Hf2Co3Si (P63/mmc)

This crystal was derived from Ti2Co3Si (P63/mmc) by replacing Ti by Hf.

How was it computed?
Our DFT code relaxed the cell in r2SCAN, with our DFT code's soft PAW datasets, plane waves to 500 eV, Gaussian smearing of 0.1 eV. A copy was also relaxed with the hybrid HSE06 (our DFT code) and PBEsol (our DFT code).

Computing times, on virtual CPUs of a shared AMD EPYC server
Method | k-points | One run
r2SCAN (our DFT code) | 8×8×4 | 65 s on 1 CPU
r2SCAN (VASP) | 8×8×4 | not given
PBEsol (our DFT code) | 8×8×4 | 41 s on 1 CPU
rMS-RPBEl (VASP) | 8×8×4 | not given
r2SCAN (our DFT code, second run) | 8×8×4 | 46 s on 1 CPU
HSE06 (our DFT code) | 8×8×4 | 94 s on 12 CPUs
One run is the wall time to compute the 12-atom cell from scratch, at fixed geometry with those k-points, plus any analysis of its bands, orbitals and charges, which differs between methods.

The properties listed below are for a state with no moment on Co. HSE06 tends to make a metal's bands too wide and its moments too large, so a GGA is often nearer to measurement. The density of states is a broadened average over interpolated bands, and can be 20% or more from the value at the Fermi level itself.

What does the calculation predict?
Property | Method and value
Formation energy (eV/atom) | r2SCAN gives −0.538, HSE06 gives −0.311, PBEsol gives −0.696
Volume per atom (Å³) | r2SCAN gives 13.35, HSE06 gives 13.33, PBEsol gives 13.19
Bulk modulus (GPa) | r2SCAN gives 209, HSE06 gives 205, PBEsol gives 210
Density of states within 0.4 eV of E_F (states/eV per atom) | r2SCAN gives 0.75, HSE06 gives 0.45, PBEsol gives 0.83
Shear modulus (GPa) | r2SCAN gives 103, HSE06 gives 94, PBEsol gives 100
Debye temperature from elasticity (K) | r2SCAN gives 417, HSE06 gives 398, PBEsol gives 409

It has no band gap in r2SCAN. It has none in HSE06 either.

What is known of its stability?
At 0 K, PBEsol finds no imaginary vibration at the zone centre.

Where are the atoms?
The crystal is hexagonal (P63/mmc). Its primitive cell in POSCAR format:
Hf2Co3Si
1.0
4.9611 0 0
-2.4805 4.2964 0
0 0 7.5166
Si Hf Co
2 4 6
Direct
0 0 0
0 0 0.5
0.3333 0.6667 0.0605
0.6667 0.3333 0.9395
0.6667 0.3333 0.5605
0.3333 0.6667 0.4395
0.8314 0.6628 0.25
0.1686 0.3372 0.75
0.1686 0.8314 0.75
0.8314 0.1686 0.25
0.3372 0.1686 0.25
0.6628 0.8314 0.75